Relaxed structures: AgHS

One point defect at a time was put into AgHS: H vacancy; H interstitial; O interstitial. The perfect cell has 24 atoms. Its lattice was held, and the atoms relaxed.

A neutral H vacancy in AgHS (C2/m), 24-atom cell, relaxed in r2SCAN (our DFT code):
23
Lattice="0.1886 -4.3907 -6.1166 0.1886 4.3907 -6.1166 7.6088 0 0.3271" pbc="T T T"
H 5.526 0 -11.899
Ag 0.413 0 -10.687
S 5.458 0 -10.553
Ag 0.361 0 -7.731
S 2.791 0 -7.743
Ag 4.003 -2.093 -7.472
Ag 4.003 2.093 -7.472
S 6.58 -2.175 -7.365
S 6.58 2.175 -7.365
H 6.56 -2.159 -6.017
H 6.56 2.159 -6.017
H 1.519 -1.98 -5.933
H 1.519 1.98 -5.933
H 5.032 0 -5.676
S 1.385 -2.15 -4.6
S 1.385 2.15 -4.6
Ag 3.896 -2.261 -4.268
S 5.125 0 -4.329
Ag 3.896 2.261 -4.268
Ag 7.641 0 -4.213
Ag 0.087 0 -1.586
S 2.634 0 -1.358
H 2.537 0 -0.013

A neutral H vacancy in AgHS (C2/m), 24-atom cell, relaxed in PBEsol (our DFT code):
23
Lattice="0.18 -4.3155 -5.9767 0.18 4.3155 -5.9767 7.476 0 0.3262" pbc="T T T"
H 5.421 0 -11.679
Ag 0.396 0 -10.464
S 5.353 0 -10.315
S 2.751 0 -7.633
Ag 0.347 0 -7.541
Ag 3.937 -2.068 -7.258
Ag 3.937 2.068 -7.258
S 6.465 -2.137 -7.17
S 6.465 2.137 -7.17
H 1.51 -1.919 -5.857
H 1.51 1.919 -5.857
H 6.46 -2.123 -5.804
H 6.46 2.123 -5.804
H 4.89 0 -5.598
S 1.353 -2.107 -4.509
S 1.353 2.107 -4.509
Ag 3.819 -2.23 -4.159
S 5.009 0 -4.234
Ag 3.819 2.23 -4.159
Ag 7.485 0 -4.133
Ag 0.082 0 -1.541
S 2.587 0 -1.302
H 2.471 0 0.06

A neutral H vacancy in AgHS (C2/m), 24-atom cell, relaxed in LDA (CP2K):
23
Lattice="0.1719 -4.2831 -5.7956 0.1719 4.2831 -5.7956 7.4254 0 0.325" pbc="T T T"
H 2.762 0 -11.483
H 5.363 0 -11.36
Ag 0.381 0 -10.168
S 5.316 0 -9.994
S 2.735 0 -7.448
Ag 0.337 0 -7.318
Ag 3.905 -2.057 -6.98
S 6.414 -2.118 -6.955
Ag 3.905 2.057 -6.98
S 6.414 2.118 -6.955
H 1.524 -1.885 -5.715
H 1.524 1.885 -5.715
H 6.432 -2.101 -5.588
H 6.432 2.101 -5.588
H 4.804 0 -5.46
S 1.339 -2.081 -4.369
S 1.339 2.081 -4.369
S 4.954 0 -4.096
Ag 3.785 -2.22 -4
Ag 7.409 0 -4.027
Ag 3.785 2.22 -4
Ag 0.077 0 -1.514
S 2.561 0 -1.253

A neutral H interstitial in AgHS (C2/m), 24-atom cell, relaxed in r2SCAN (our DFT code):
25
Lattice="0.1886 -4.3907 -6.1166 0.1886 4.3907 -6.1166 7.6088 0 0.3271" pbc="T T T"
S 5.342 0.033 -10.531
Ag 7.87 0.027 -10.273
H 3.574 -1.556 -8.664
S 2.585 0.113 -7.703
Ag 4.399 -2.75 -7.617
Ag 7.718 0.227 -7.334
Ag 3.944 2.107 -7.348
S 6.439 2.355 -7.345
S 6.706 -2.087 -7.226
H 2.804 -0.494 -6.521
H 1.25 2.116 -5.95
H 6.439 2.394 -5.997
H 2.622 4.356 -6.007
H 6.656 -2.135 -5.879
H 5.242 -4.267 -5.76
H 1.453 -2.194 -5.811
H 5.11 -0.013 -5.81
S 1.22 2.175 -4.606
S 1.344 -2.162 -4.47
S 5.059 0.038 -4.464
Ag 3.747 2.269 -4.261
Ag 3.887 -2.19 -4.22
Ag 7.577 -0.027 -4.214
Ag 7.648 0.066 -1.285
S 2.507 -0.082 -1.237

A neutral H interstitial in AgHS (C2/m), 24-atom cell, relaxed in PBEsol (our DFT code):
25
Lattice="0.18 -4.3155 -5.9767 0.18 4.3155 -5.9767 7.476 0 0.3262" pbc="T T T"
S 5.215 0.035 -10.302
Ag 7.692 0.01 -10.063
H 3.472 -1.44 -8.44
S 2.567 0.09 -7.52
Ag 4.302 -2.702 -7.431
Ag 3.888 2.072 -7.163
S 6.342 2.307 -7.161
Ag 7.606 0.214 -7.148
S 6.567 -2.039 -7.027
H 2.798 -0.54 -6.331
H 1.239 2.063 -5.866
H 6.343 2.36 -5.794
H 2.565 4.253 -5.82
H 5.099 -4.156 -5.693
H 1.406 -2.192 -5.744
H 6.522 -2.087 -5.661
H 5.038 0.012 -5.719
S 1.202 2.137 -4.503
S 1.305 -2.145 -4.386
S 4.97 0.043 -4.354
Ag 3.688 2.227 -4.172
Ag 3.798 -2.133 -4.146
Ag 7.453 -0.033 -4.118
S 2.456 -0.091 -1.209
Ag 7.5 0.083 -1.226

A neutral H interstitial in AgHS (C2/m), 24-atom cell, relaxed in LDA (CP2K):
25
Lattice="0.1719 -4.2831 -5.7956 0.1719 4.2831 -5.7956 7.4254 0 0.325" pbc="T T T"
S 5.168 0.043 -9.966
Ag 7.625 -0.021 -9.767
H 3.396 -1.367 -8.128
S 2.546 0.08 -7.27
Ag 4.23 -2.661 -7.147
Ag 3.876 2.051 -6.964
S 6.306 2.296 -6.959
Ag 7.549 0.21 -6.929
S 6.5 -2.014 -6.823
H 2.777 -0.535 -6.07
H 1.247 2.004 -5.705
H 1.386 -2.219 -5.628
H 5.005 0.078 -5.572
H 6.306 2.353 -5.592
H 2.527 4.16 -5.621
H 5.041 -4.123 -5.543
H 6.465 -2.04 -5.455
S 1.3 -2.156 -4.269
S 1.195 2.097 -4.342
S 4.942 0.063 -4.207
Ag 3.77 -2.09 -4.062
Ag 7.405 -0.064 -3.991
Ag 3.661 2.225 -4.037
S 2.434 -0.114 -1.192
Ag 7.449 0.103 -1.179

A neutral O interstitial in AgHS (C2/m), 24-atom cell, relaxed in r2SCAN (our DFT code):
25
Lattice="0.1886 -4.3907 -6.1166 0.1886 4.3907 -6.1166 7.6088 0 0.3271" pbc="T T T"
Ag 0.47 -0.048 -10.689
S 5.566 -0.178 -10.562
Ag 4.138 -2.057 -7.6
S 2.813 0.101 -7.623
Ag 7.841 0.03 -7.517
Ag 3.952 2.387 -7.466
S 6.642 -2.236 -7.446
S 6.497 2.162 -7.34
H 2.62 0.028 -6.292
H 1.405 -1.972 -6.198
H 6.616 -2.233 -6.099
H 2.706 -4.123 -5.968
H 6.439 2.126 -5.993
H 1.574 2.094 -5.905
H 5.356 4.3 -5.79
H 5.125 -0.311 -5.733
O 1.172 -1.425 -5.429
S 1.531 2.124 -4.557
S 5.07 -0.273 -4.385
Ag 4.084 2.06 -4.389
Ag 3.923 -2.58 -4.174
Ag 7.314 0.553 -4.138
S 1.484 -2.348 -4.021
Ag 0.099 -0.152 -1.637
S 2.556 0.212 -1.202

A neutral O interstitial in AgHS (C2/m), 24-atom cell, relaxed in PBEsol (our DFT code):
25
Lattice="0.18 -4.3155 -5.9767 0.18 4.3155 -5.9767 7.476 0 0.3262" pbc="T T T"
Ag 0.471 -0.089 -10.528
S 5.482 -0.189 -10.343
Ag 0.249 0.102 -7.731
Ag 4.064 -2.07 -7.382
S 2.78 0.076 -7.437
S 6.539 -2.122 -7.242
S 6.398 2.183 -7.194
Ag 3.888 2.311 -7.243
H 2.473 -0.071 -6.111
H 1.296 -1.936 -6.049
H 6.493 -2.084 -5.879
H 2.627 -4.039 -5.757
H 1.592 1.998 -5.834
H 6.366 2.122 -5.824
H 4.951 -0.297 -5.666
H 5.234 4.208 -5.729
O 1.189 -1.384 -5.236
S 1.503 2.055 -4.469
S 4.945 -0.272 -4.297
Ag 4.009 2.032 -4.272
Ag 3.9 -2.546 -4.065
Ag 7.153 0.541 -4.098
S 1.495 -2.39 -3.877
Ag 0.081 -0.051 -1.598
S 2.516 0.18 -1.151

A neutral O interstitial in AgHS (C2/m), 24-atom cell, relaxed in LDA (CP2K):
25
Lattice="0.1719 -4.2831 -5.7956 0.1719 4.2831 -5.7956 7.4254 0 0.325" pbc="T T T"
Ag 0.45 -0.023 -10.267
S 5.432 -0.196 -10.008
Ag 0.235 0.066 -7.502
S 2.77 0.039 -7.219
Ag 4.056 -2.075 -7.089
S 6.527 -2.148 -6.952
S 6.368 2.145 -6.986
Ag 3.883 2.246 -7.007
H 1.102 -1.791 -5.852
H 2.411 -0.137 -5.904
H 1.586 2.028 -5.703
H 2.594 -4.029 -5.586
H 6.417 -2.151 -5.589
H 6.363 2.081 -5.614
H 5.174 4.116 -5.577
H 4.862 -0.23 -5.537
O 1.211 -1.266 -5.016
S 1.458 2.093 -4.341
S 4.889 -0.227 -4.166
Ag 3.914 2.037 -4.093
Ag 3.912 -2.493 -3.994
Ag 7.123 0.506 -4.039
S 1.521 -2.365 -3.723
Ag 0.124 -0.08 -1.599
S 2.546 0.14 -1.156
